Relaxed structures: Ca2La2Ru

One point defect at a time was put into Ca2La2Ru: Ca vacancy (12-fold site); Ca-on-La antisite; C interstitial. The perfect cell has 30 atoms. Its lattice was held, and the atoms relaxed.

Ca2La2Ru (started in P4/mmm), relaxed in PBEsol:
{"group": "P2/m", "cell": {"a": 5.392, "b": 5.391, "c": 5.856, "beta": 90.01}, "sites": [["Ca", "1a", 0, 0, 0], ["Ca", "1e", 0.5, 0.5, 0], ["La", "1f", 0, 0.5, 0.5], ["La", "1g", 0.5, 0, 0.5], ["Ru", "1c", 0, 0, 0.5]]}

A neutral Ca vacancy (12-fold site) in Ca2La2Ru (P4/mmm), 30-atom cell, relaxed in r2SCAN:
{"group": "C2/m", "cell": {"a": 16.219, "b": 10.919, "c": 13.177, "beta": 113.21}, "sites": [["Ca", "2d", 0, 0.5, 0.5], ["Ca", "4g", 0, 0.2441, 0], ["Ca", "4i", 0.1585, 0.5, 0.1598], ["Ca", "4i", 0.1717, 0, 0.1723], ["Ca", "8j", 0.1638, 0.2398, 0.6638], ["La", "4e", 0.25, 0.25, 0], ["La", "4i", 0.0835, 0.5, 0.8282], ["La", "4i", 0.0852, 0, 0.8374], ["La", "4i", 0.2444, 0.5, 0.4985], ["La", "8j", 0.0831, 0.2462, 0.3327], ["Ru", "4f", 0.25, 0.25, 0.5], ["Ru", "8j", 0.0729, 0.2483, 0.8233]]}

A neutral Ca vacancy (12-fold site) in Ca2La2Ru (P4/mmm), 30-atom cell, relaxed in PBEsol:
{"group": "C2/m", "cell": {"a": 15.921, "b": 10.783, "c": 12.894, "beta": 112.65}, "sites": [["Ca", "2d", 0, 0.5, 0.5], ["Ca", "4g", 0, 0.2448, 0], ["Ca", "4i", 0.1598, 0.5, 0.161], ["Ca", "4i", 0.1717, 0, 0.1716], ["Ca", "8j", 0.1633, 0.2397, 0.6634], ["La", "4e", 0.25, 0.25, 0], ["La", "4i", 0.0834, 0.5, 0.8287], ["La", "4i", 0.0851, 0, 0.8381], ["La", "4i", 0.2444, 0.5, 0.4987], ["La", "8j", 0.0834, 0.2462, 0.3329], ["Ru", "4f", 0.25, 0.25, 0.5], ["Ru", "8j", 0.0775, 0.2504, 0.8278]]}

A neutral Ca-on-La antisite in Ca2La2Ru (P4/mmm), 30-atom cell, relaxed in r2SCAN:
{"group": "C2/m", "cell": {"a": 16.219, "b": 10.919, "c": 13.177, "beta": 113.21}, "sites": [["Ca", "2a", 0, 0, 0], ["Ca", "4f", 0.25, 0.25, 0.5], ["Ca", "4i", 0.08, 0, 0.331], ["Ca", "4i", 0.0807, 0.5, 0.3324], ["Ca", "4i", 0.2492, 0, 0.9992], ["Ca", "8j", 0.0848, 0.2504, 0.8352], ["La", "2b", 0, 0.5, 0], ["La", "4h", 0, 0.2496, 0.5], ["La", "4i", 0.1689, 0.5, 0.6667], ["La", "4i", 0.1694, 0, 0.6657], ["La", "8j", 0.1647, 0.2477, 0.1642], ["Ru", "4g", 0, 0.2727, 0], ["Ru", "8j", 0.1587, 0.2476, 0.6597]]}

A neutral Ca-on-La antisite in Ca2La2Ru (P4/mmm), 30-atom cell, relaxed in PBEsol:
{"group": "C2/m", "cell": {"a": 15.921, "b": 10.783, "c": 12.894, "beta": 112.65}, "sites": [["Ca", "2a", 0, 0, 0], ["Ca", "4f", 0.25, 0.25, 0.5], ["Ca", "4i", 0.0814, 0.5, 0.3328], ["Ca", "4i", 0.0817, 0, 0.333], ["Ca", "4i", 0.2496, 0.5, 0.9999], ["Ca", "8j", 0.0844, 0.2498, 0.8348], ["La", "2b", 0, 0.5, 0], ["La", "4h", 0, 0.2493, 0.5], ["La", "4i", 0.1683, 0.5, 0.667], ["La", "4i", 0.1695, 0, 0.6674], ["La", "8j", 0.1651, 0.2478, 0.1648], ["Ru", "4g", 0, 0.2702, 0], ["Ru", "8j", 0.1613, 0.2484, 0.6621]]}

A neutral C interstitial in Ca2La2Ru (P4/mmm), 30-atom cell, relaxed in r2SCAN:
{"group": "C2/m", "cell": {"a": 16.219, "b": 10.919, "c": 13.177, "beta": 113.21}, "sites": [["C", "2b", 0, 0.5, 0], ["Ca", "4e", 0.25, 0.25, 0], ["Ca", "4i", 0.0709, 0.5, 0.8486], ["Ca", "4i", 0.0771, 0, 0.834], ["Ca", "4i", 0.2491, 0.5, 0.5018], ["Ca", "8j", 0.0865, 0.2481, 0.3383], ["La", "2c", 0, 0, 0.5], ["La", "2d", 0, 0.5, 0.5], ["La", "4g", 0, 0.2649, 0], ["La", "4i", 0.1598, 0.5, 0.1587], ["La", "4i", 0.1719, 0, 0.1659], ["La", "8j", 0.1644, 0.2492, 0.6741], ["Ru", "4h", 0, 0.2528, 0.5], ["Ru", "8j", 0.1769, 0.2395, 0.1792]]}

A neutral C interstitial in Ca2La2Ru (P4/mmm), 30-atom cell, relaxed in PBEsol:
{"group": "C2/m", "cell": {"a": 15.921, "b": 10.783, "c": 12.894, "beta": 112.65}, "sites": [["C", "2b", 0, 0.5, 0], ["Ca", "4e", 0.25, 0.25, 0], ["Ca", "4i", 0.0727, 0.5, 0.8464], ["Ca", "4i", 0.0787, 0, 0.833], ["Ca", "4i", 0.2491, 0.5, 0.5022], ["Ca", "8j", 0.0861, 0.2479, 0.3375], ["La", "2c", 0, 0, 0.5], ["La", "2d", 0, 0.5, 0.5], ["La", "4g", 0, 0.2645, 0], ["La", "4i", 0.1593, 0.5, 0.1584], ["La", "4i", 0.1705, 0, 0.1648], ["La", "8j", 0.1648, 0.2493, 0.6726], ["Ru", "4h", 0, 0.2522, 0.5], ["Ru", "8j", 0.1741, 0.2413, 0.176]]}
